Relaxed structures: WTiO4

The outermost plane of O on both faces of a (110) film of WTiO4 was replaced by Se or Te. The film has 18 atoms in its cell. They relaxed, at the in-plane lattice that an earlier step gave it.

A (110) film of WTiO4, about 7 Å thick ({100} on the underlying tetragonal axes), relaxed in PBEsol:
18
Lattice="5.5478 0.0001 0 -2.5807 4.9111 0 0 0 19.7246" pbc="T T F"
O 3.85 1.086 6.409
O -0.148 3.368 6.484
W 0.205 4.901 7.399
Ti 4.191 2.488 7.797
O 2.446 1.76 8.305
O -1.525 4.366 8.278
O 1.213 4.289 8.827
O -0.164 1.827 8.987
W 1.559 2.581 9.862
Ti 2.891 4.785 9.862
O 1.694 0.705 10.738
O 3.233 3.069 10.898
O 4.575 0.681 11.447
O 0.42 2.984 11.419
Ti 0.253 4.868 11.927
W 4.243 2.461 12.325
O 3.05 1.436 13.24
O -0.829 3.914 13.315

A (110) film of WTiO4, about 7 Å thick ({100} on the underlying tetragonal axes), with Se for the outermost O, relaxed in PBEsol:
18
Lattice="5.5478 0.0001 0 -2.5807 4.9111 0 0 0 19.9072" pbc="T T F"
Se 3.429 1.339 5.76
Se 0.408 2.99 6.042
W 0.113 4.801 7.556
Ti -1.284 2.506 7.82
O -1.575 4.367 8.347
O 2.492 1.736 8.517
O 1.335 4.342 8.901
O -0.139 1.805 9.102
W 1.563 2.587 9.954
Ti 2.925 4.842 9.954
O 1.663 0.717 10.806
O 3.223 3.202 11.006
O 0.377 3.013 11.39
O 4.599 0.638 11.56
Ti 2.815 0.029 12.088
W 4.197 2.333 12.351
Se 2.457 1.752 13.865
Se -0.41 3.658 14.147

A (110) film of WTiO4, about 7 Å thick ({100} on the underlying tetragonal axes), with Te for the outermost O, relaxed in PBEsol:
18
Lattice="5.5478 0.0001 0 -2.5807 4.9111 0 0 0 19.9072" pbc="T T F"
Te 3.391 1.405 5.462
Te 0.552 2.932 5.81
W 0.092 4.815 7.554
Ti -1.264 2.491 7.826
O -1.556 4.324 8.388
O 2.509 1.734 8.502
O 1.332 4.309 8.886
O -0.119 1.793 9.093
W 1.562 2.586 9.954
Ti 2.915 4.824 9.954
O 1.642 0.729 10.815
O 3.195 3.183 11.021
O 0.368 3.028 11.405
O 4.552 0.634 11.519
Ti 2.793 0.039 12.081
W 4.22 2.322 12.353
Te 2.338 1.853 14.097
Te -0.334 3.656 14.445
